Relaxed structures: In6AlAs6P

Biaxial strain was applied to In6AlAs6P in the (0001) plane. Positive strain is tensile. Indices refer to the conventional cell of the ordered crystal (R3m). The atoms and the rest of the lattice relaxed, so that the only stress is the imposed one.

In6AlAs6P (R3m), relaxed in HSE06 (VASP):
{"group": "R3m", "cell": {"a": 4.248, "c": 72.856}, "sites": [["Al", "3a", 0, 0, 0.8917], ["As", "3a", 0, 0, 0.1453], ["As", "3a", 0, 0, 0.2838], ["As", "3a", 0, 0, 0.4299], ["As", "3a", 0, 0, 0.5682], ["As", "3a", 0, 0, 0.7146], ["As", "3a", 0, 0, 0.9992], ["In", "3a", 0, 0, 0.0353], ["In", "3a", 0, 0, 0.1815], ["In", "3a", 0, 0, 0.32], ["In", "3a", 0, 0, 0.4661], ["In", "3a", 0, 0, 0.6045], ["In", "3a", 0, 0, 0.7507], ["P", "3a", 0, 0, 0.8592]]}

In6AlAs6P (R3m), -1% biaxial strain in the (0001) plane, relaxed in HSE06 (VASP):
{"group": "R3m", "cell": {"a": 4.207, "c": 73.298}, "sites": [["Al", "3a", 0, 0, 0.8916], ["As", "3a", 0, 0, 0.1455], ["As", "3a", 0, 0, 0.2839], ["As", "3a", 0, 0, 0.4301], ["As", "3a", 0, 0, 0.5683], ["As", "3a", 0, 0, 0.7147], ["As", "3a", 0, 0, 0.9993], ["In", "3a", 0, 0, 0.0352], ["In", "3a", 0, 0, 0.1814], ["In", "3a", 0, 0, 0.3198], ["In", "3a", 0, 0, 0.466], ["In", "3a", 0, 0, 0.6044], ["In", "3a", 0, 0, 0.7506], ["P", "3a", 0, 0, 0.8594]]}

In6AlAs6P (R3m), -1% biaxial strain in the (0001) plane, relaxed in PBEsol (VASP):
{"group": "R3m", "cell": {"a": 4.202, "c": 73.191}, "sites": [["Al", "3a", 0, 0, 0.8916], ["As", "3a", 0, 0, 0.1455], ["As", "3a", 0, 0, 0.2839], ["As", "3a", 0, 0, 0.4301], ["As", "3a", 0, 0, 0.5682], ["As", "3a", 0, 0, 0.7147], ["As", "3a", 0, 0, 0.9993], ["In", "3a", 0, 0, 0.0352], ["In", "3a", 0, 0, 0.1814], ["In", "3a", 0, 0, 0.3198], ["In", "3a", 0, 0, 0.466], ["In", "3a", 0, 0, 0.6043], ["In", "3a", 0, 0, 0.7506], ["P", "3a", 0, 0, 0.8594]]}

In6AlAs6P (R3m), -1% biaxial strain in the (0001) plane, relaxed in r2SCAN (VASP):
{"group": "R3m", "cell": {"a": 4.212, "c": 73.393}, "sites": [["Al", "3a", 0, 0, 0.1084], ["As", "3a", 0, 0, 0.0007], ["As", "3a", 0, 0, 0.2853], ["As", "3a", 0, 0, 0.4318], ["As", "3a", 0, 0, 0.5699], ["As", "3a", 0, 0, 0.7161], ["As", "3a", 0, 0, 0.8545], ["In", "3a", 0, 0, 0.2494], ["In", "3a", 0, 0, 0.3957], ["In", "3a", 0, 0, 0.534], ["In", "3a", 0, 0, 0.6802], ["In", "3a", 0, 0, 0.8186], ["In", "3a", 0, 0, 0.9648], ["P", "3a", 0, 0, 0.1405]]}

In6AlAs6P (R3m), -2% biaxial strain in the (0001) plane, relaxed in HSE06 (VASP):
{"group": "R3m", "cell": {"a": 4.164, "c": 73.714}, "sites": [["Al", "3a", 0, 0, 0.1084], ["As", "3a", 0, 0, 0.0006], ["As", "3a", 0, 0, 0.2852], ["As", "3a", 0, 0, 0.4317], ["As", "3a", 0, 0, 0.5698], ["As", "3a", 0, 0, 0.716], ["As", "3a", 0, 0, 0.8544], ["In", "3a", 0, 0, 0.2495], ["In", "3a", 0, 0, 0.3958], ["In", "3a", 0, 0, 0.5341], ["In", "3a", 0, 0, 0.6804], ["In", "3a", 0, 0, 0.8187], ["In", "3a", 0, 0, 0.9649], ["P", "3a", 0, 0, 0.1405]]}

In6AlAs6P (R3m), -2% biaxial strain in the (0001) plane, relaxed in PBEsol (VASP):
{"group": "R3m", "cell": {"a": 4.16, "c": 73.646}, "sites": [["Al", "3a", 0, 0, 0.1084], ["As", "3a", 0, 0, 0.0006], ["As", "3a", 0, 0, 0.2851], ["As", "3a", 0, 0, 0.4317], ["As", "3a", 0, 0, 0.5697], ["As", "3a", 0, 0, 0.716], ["As", "3a", 0, 0, 0.8543], ["In", "3a", 0, 0, 0.2495], ["In", "3a", 0, 0, 0.3959], ["In", "3a", 0, 0, 0.5341], ["In", "3a", 0, 0, 0.6804], ["In", "3a", 0, 0, 0.8187], ["In", "3a", 0, 0, 0.965], ["P", "3a", 0, 0, 0.1405]]}

In6AlAs6P (R3m), -2% biaxial strain in the (0001) plane, relaxed in r2SCAN (VASP):
{"group": "R3m", "cell": {"a": 4.17, "c": 73.839}, "sites": [["Al", "3a", 0, 0, 0.1084], ["As", "3a", 0, 0, 0.0006], ["As", "3a", 0, 0, 0.2852], ["As", "3a", 0, 0, 0.4317], ["As", "3a", 0, 0, 0.5697], ["As", "3a", 0, 0, 0.716], ["As", "3a", 0, 0, 0.8543], ["In", "3a", 0, 0, 0.2495], ["In", "3a", 0, 0, 0.3959], ["In", "3a", 0, 0, 0.5341], ["In", "3a", 0, 0, 0.6804], ["In", "3a", 0, 0, 0.8187], ["In", "3a", 0, 0, 0.965], ["P", "3a", 0, 0, 0.1404]]}

In6AlAs6P (R3m), -3% biaxial strain in the (0001) plane, relaxed in HSE06 (VASP):
{"group": "R3m", "cell": {"a": 4.122, "c": 74.15}, "sites": [["Al", "3a", 0, 0, 0.1085], ["As", "3a", 0, 0, 0.0005], ["As", "3a", 0, 0, 0.2851], ["As", "3a", 0, 0, 0.4316], ["As", "3a", 0, 0, 0.5696], ["As", "3a", 0, 0, 0.7159], ["As", "3a", 0, 0, 0.8542], ["In", "3a", 0, 0, 0.2497], ["In", "3a", 0, 0, 0.396], ["In", "3a", 0, 0, 0.5343], ["In", "3a", 0, 0, 0.6805], ["In", "3a", 0, 0, 0.8188], ["In", "3a", 0, 0, 0.9651], ["P", "3a", 0, 0, 0.1403]]}

In6AlAs6P (R3m), -3% biaxial strain in the (0001) plane, relaxed in PBEsol (VASP):
{"group": "R3m", "cell": {"a": 4.117, "c": 74.128}, "sites": [["Al", "3a", 0, 0, 0.1085], ["As", "3a", 0, 0, 0.0005], ["As", "3a", 0, 0, 0.285], ["As", "3a", 0, 0, 0.4316], ["As", "3a", 0, 0, 0.5696], ["As", "3a", 0, 0, 0.7159], ["As", "3a", 0, 0, 0.8542], ["In", "3a", 0, 0, 0.2497], ["In", "3a", 0, 0, 0.396], ["In", "3a", 0, 0, 0.5342], ["In", "3a", 0, 0, 0.6806], ["In", "3a", 0, 0, 0.8188], ["In", "3a", 0, 0, 0.9651], ["P", "3a", 0, 0, 0.1403]]}

In6AlAs6P (R3m), -3% biaxial strain in the (0001) plane, relaxed in r2SCAN (VASP):
{"group": "R3m", "cell": {"a": 4.127, "c": 74.276}, "sites": [["Al", "3a", 0, 0, 0.1085], ["As", "3a", 0, 0, 0.0005], ["As", "3a", 0, 0, 0.285], ["As", "3a", 0, 0, 0.4316], ["As", "3a", 0, 0, 0.5696], ["As", "3a", 0, 0, 0.7159], ["As", "3a", 0, 0, 0.8542], ["In", "3a", 0, 0, 0.2497], ["In", "3a", 0, 0, 0.396], ["In", "3a", 0, 0, 0.5342], ["In", "3a", 0, 0, 0.6806], ["In", "3a", 0, 0, 0.8188], ["In", "3a", 0, 0, 0.9651], ["P", "3a", 0, 0, 0.1403]]}

In6AlAs6P (R3m), -3% biaxial strain in the (0001) plane, other dimensions held, relaxed in HSE06 (VASP):
{"group": "R3m", "cell": {"a": 4.122, "c": 72.88}, "sites": [["Al", "3a", 0, 0, 0.1084], ["As", "3a", 0, 0, 0.0006], ["As", "3a", 0, 0, 0.2852], ["As", "3a", 0, 0, 0.4317], ["As", "3a", 0, 0, 0.5697], ["As", "3a", 0, 0, 0.716], ["As", "3a", 0, 0, 0.8543], ["In", "3a", 0, 0, 0.2496], ["In", "3a", 0, 0, 0.3959], ["In", "3a", 0, 0, 0.5341], ["In", "3a", 0, 0, 0.6804], ["In", "3a", 0, 0, 0.8187], ["In", "3a", 0, 0, 0.965], ["P", "3a", 0, 0, 0.1404]]}

In6AlAs6P (R3m), -3% biaxial strain in the (0001) plane, other dimensions held, relaxed in PBEsol (VASP):
{"group": "R3m", "cell": {"a": 4.117, "c": 72.746}, "sites": [["Al", "3a", 0, 0, 0.1083], ["As", "3a", 0, 0, 0.0006], ["As", "3a", 0, 0, 0.2851], ["As", "3a", 0, 0, 0.4318], ["As", "3a", 0, 0, 0.5697], ["As", "3a", 0, 0, 0.716], ["As", "3a", 0, 0, 0.8543], ["In", "3a", 0, 0, 0.2495], ["In", "3a", 0, 0, 0.3959], ["In", "3a", 0, 0, 0.5341], ["In", "3a", 0, 0, 0.6804], ["In", "3a", 0, 0, 0.8186], ["In", "3a", 0, 0, 0.965], ["P", "3a", 0, 0, 0.1405]]}

In6AlAs6P (R3m), -3% biaxial strain in the (0001) plane, other dimensions held, relaxed in r2SCAN (VASP):
{"group": "R3m", "cell": {"a": 4.127, "c": 72.989}, "sites": [["Al", "3a", 0, 0, 0.1083], ["As", "3a", 0, 0, 0.0006], ["As", "3a", 0, 0, 0.2852], ["As", "3a", 0, 0, 0.4318], ["As", "3a", 0, 0, 0.5697], ["As", "3a", 0, 0, 0.716], ["As", "3a", 0, 0, 0.8543], ["In", "3a", 0, 0, 0.2496], ["In", "3a", 0, 0, 0.3959], ["In", "3a", 0, 0, 0.5341], ["In", "3a", 0, 0, 0.6805], ["In", "3a", 0, 0, 0.8186], ["In", "3a", 0, 0, 0.965], ["P", "3a", 0, 0, 0.1404]]}
